Relaxed structures: NbTeBr3

One point defect at a time was put into NbTeBr3: Br vacancy (site 1 of 3); Cu interstitial. The perfect cell has 40 atoms. Its lattice was held, and the atoms relaxed.

A neutral Br vacancy (site 1 of 3) in NbTeBr3 (P2/c), 40-atom cell, spin-polarized, relaxed in r2SCAN+D3(BJ):
39
Lattice="-6.6682 7.1773 -0.0002 -6.6682 -7.1773 -0.0002 4.9984 0 12.5032" pbc="T T T"
Br -5.699 -1.256 0.536
Br -5.703 5.906 0.553
Br -4.384 2.062 0.727
Br -11.036 2.094 0.827
Nb -6.484 -6.117 1.83
Nb -6.444 1.065 1.839
Br -2.022 -0.408 2.327
Te -8.279 -4.062 2.395
Br -8.666 -0.33 2.465
Te -8.229 3.112 2.464
Br -5.459 -0.341 3.778
Br 1.095 -0.344 3.816
Te -5.901 3.105 3.802
Te -6.034 -4.147 3.896
Nb -1.196 1.003 4.3
Nb -7.687 1.055 4.413
Br -3.127 -5.164 5.49
Br -3.009 2.158 5.648
Br -8.391 -1.291 5.689
Br -1.775 -1.249 5.726
Br -6.516 1.284 6.814
Br -5.168 -2.071 7.019
Br -5.191 5.331 7.076
Nb -0.721 -1.242 8.114
Nb -7.245 -1.054 8.1
Br -9.465 0.337 8.692
Br -2.829 0.308 8.687
Te -2.355 4.071 8.706
Te -2.537 -3.18 8.794
Br 0.314 0.339 9.85
Br -6.276 0.349 10.046
Te -0.166 -3.166 10.103
Te -0.051 4.08 10.076
Nb -1.915 -1.066 10.682
Nb -1.847 6.127 10.657
Br 2.7 -2.028 11.674
Br -4.001 -1.99 11.791
Br -2.581 -5.878 11.894
Br -2.602 1.293 11.924

A neutral Br vacancy (site 1 of 3) in NbTeBr3 (P2/c), 40-atom cell, spin-polarized, relaxed in rVV10:
39
Lattice="-6.6531 7.1623 0.0123 -6.6531 -7.1623 0.0123 4.9638 0 12.6162" pbc="T T T"
Br -5.665 -1.267 0.563
Br -5.663 5.885 0.597
Br -4.354 2.103 0.723
Br -4.342 -5.004 0.835
Nb -6.463 -6.076 1.862
Nb -6.43 1.08 1.864
Br -2.059 -0.394 2.35
Te -8.304 -4.012 2.438
Br -8.69 -0.328 2.5
Te -8.239 3.157 2.498
Br -5.429 -0.351 3.831
Br 1.119 -0.33 3.874
Te -5.861 3.142 3.869
Te -6.011 -4.086 3.98
Nb -1.201 1.004 4.353
Nb -7.684 1.071 4.478
Br -3.154 -5.106 5.575
Br -8.412 -1.31 5.75
Br -1.814 -1.276 5.743
Br -3.018 2.183 5.72
Br -6.49 1.296 6.906
Br -5.168 -2.134 7.079
Br -5.17 5.254 7.095
Nb -0.722 -1.257 8.166
Nb -7.248 -1.075 8.194
Br -9.5 0.334 8.794
Br -2.866 0.308 8.757
Te -2.412 4.018 8.798
Te -2.555 -3.221 8.862
Br 0.33 0.349 9.927
Te -0.13 -3.189 10.206
Br -6.25 0.345 10.164
Te -0.054 4.018 10.197
Nb -1.921 -1.075 10.777
Nb -1.869 6.101 10.778
Br 2.657 -2.066 11.831
Br -4.015 -2.041 11.928
Br -2.612 -5.833 12.01
Br -2.641 1.316 12.032

A neutral Cu interstitial in NbTeBr3 (P2/c), 40-atom cell, spin-polarized, relaxed in r2SCAN+D3(BJ):
41
Lattice="-6.6682 7.1773 -0.0002 -6.6682 -7.1773 -0.0002 4.9984 0 12.5032" pbc="T T T"
Br -5.771 -1.267 0.545
Br -5.791 5.927 0.548
Br -11.082 2.085 0.727
Br -4.404 2.069 0.744
Nb -6.498 -6.074 1.797
Nb -6.501 1.063 1.821
Te -8.258 3.169 2.264
Te -8.288 -4.023 2.395
Br -8.723 -0.323 2.414
Br -2.068 -0.289 2.417
Te -5.976 -4.017 3.765
Br -5.503 -0.329 3.757
Br 1.12 -0.291 3.769
Te -5.905 3.143 3.76
Nb -1.089 1.117 4.342
Nb -7.702 1.042 4.39
Cu -1.53 -3.446 4.816
Br -3.192 2.057 5.427
Br -3.211 -5.033 5.532
Br -1.931 -1.262 5.672
Br -8.502 -1.243 5.668
Br -6.598 1.298 6.848
Br 0.022 1.289 6.777
Br -5.274 -2.065 7.006
Br -5.304 5.12 6.969
Nb -7.344 -1.029 8.08
Nb -0.681 -1.043 8.104
Br -2.915 -6.818 8.687
Te -2.443 -3.113 8.717
Br -2.91 0.332 8.685
Te -2.461 4.092 8.677
Br -6.377 0.354 10.045
Br 0.3 0.366 10.021
Te -0.156 4.093 10.047
Te -0.118 -3.081 10.055
Nb -1.936 6.15 10.636
Nb -1.925 -1.044 10.656
Br -4.022 -2.024 11.716
Br 2.63 -1.995 11.704
Br -2.655 -5.851 11.9
Br -2.64 1.302 11.891

A neutral Cu interstitial in NbTeBr3 (P2/c), 40-atom cell, spin-polarized, relaxed in rVV10:
41
Lattice="-6.6531 7.1623 0.0123 -6.6531 -7.1623 0.0123 4.9638 0 12.6162" pbc="T T T"
Br -5.731 -1.281 0.585
Br -5.75 5.887 0.578
Br -11.027 2.117 0.719
Br -4.387 2.127 0.751
Nb -6.478 -6.05 1.816
Nb -6.489 1.074 1.843
Te -8.298 3.177 2.292
Te -8.29 -3.964 2.404
Br -2.097 -0.286 2.437
Br -8.743 -0.334 2.459
Te -5.934 -3.956 3.81
Br -5.47 -0.325 3.819
Br 1.137 -0.296 3.815
Te -5.876 3.185 3.834
Nb -7.702 1.054 4.441
Nb -1.094 1.146 4.388
Cu -1.546 -3.412 4.891
Br -3.201 2.147 5.507
Br -3.235 -5.052 5.6
Br -8.505 -1.273 5.71
Br -2.008 -1.214 5.739
Br -6.559 1.298 6.909
Br 0.037 1.324 6.859
Br -5.287 5.077 7.024
Br -5.258 -2.128 7.06
Nb -7.339 -1.058 8.165
Nb -0.691 -1.041 8.187
Br -2.949 -6.807 8.764
Te -2.486 -3.141 8.796
Br -2.951 0.347 8.784
Te -2.508 4.032 8.75
Br -6.345 0.349 10.148
Br 0.317 0.371 10.137
Te -0.107 -3.121 10.164
Te -0.15 4.027 10.156
Nb -1.952 6.115 10.746
Nb -1.942 -1.057 10.774
Br 2.593 -2.053 11.844
Br -4.052 -2.072 11.87
Br -2.69 -5.824 12.001
Br -2.678 1.321 12.006
